Relaxed structures: WTi2VC4

In WTi2VC4, every V atom was replaced by Zr, Mo or Ta. Each began in the structure of WTi2VC4, and the atoms and the lattice relaxed within its symmetry.

WTi2ZrC4 (R3m), relaxed in PBEsol:
{"group": "R3m", "cell": {"a": 3.108, "c": 30.495}, "sites": [["C", "3a", 0, 0, 0.1236], ["C", "3a", 0, 0, 0.3765], ["C", "3a", 0, 0, 0.6297], ["C", "3a", 0, 0, 0.8707], ["Ti", "3a", 0, 0, 0.497], ["Ti", "3a", 0, 0, 0.7504], ["W", "3a", 0, 0, 0.003], ["Zr", "3a", 0, 0, 0.2491]]}

WTi2TaC4 (R3m), relaxed in PBEsol:
{"group": "R3m", "cell": {"a": 3.072, "c": 30.094}, "sites": [["C", "3a", 0, 0, 0.1245], ["C", "3a", 0, 0, 0.3758], ["C", "3a", 0, 0, 0.6263], ["C", "3a", 0, 0, 0.8736], ["Ta", "3a", 0, 0, 0.2494], ["Ti", "3a", 0, 0, 0.4986], ["Ti", "3a", 0, 0, 0.7507], ["W", "3a", 0, 0, 0.0012]]}

WTi2TaC4 (R3m), held on the lattice of WTi2VC4, relaxed in r2SCAN:
{"group": "R3m", "cell": {"a": 3.033, "c": 29.752}, "sites": [["C", "3a", 0, 0, 0.1266], ["C", "3a", 0, 0, 0.3738], ["C", "3a", 0, 0, 0.6239], ["C", "3a", 0, 0, 0.8755], ["Ta", "3a", 0, 0, 0.7507], ["Ti", "3a", 0, 0, 0.2492], ["Ti", "3a", 0, 0, 0.5015], ["W", "3a", 0, 0, 0.9987]]}

WTi2TaC4 (R3m), held on the lattice of WTi2VC4, relaxed in PBEsol:
{"group": "R3m", "cell": {"a": 3.013, "c": 29.551}, "sites": [["C", "3a", 0, 0, 0.1271], ["C", "3a", 0, 0, 0.3738], ["C", "3a", 0, 0, 0.6235], ["C", "3a", 0, 0, 0.8755], ["Ta", "3a", 0, 0, 0.7509], ["Ti", "3a", 0, 0, 0.2491], ["Ti", "3a", 0, 0, 0.5016], ["W", "3a", 0, 0, 0.9985]]}
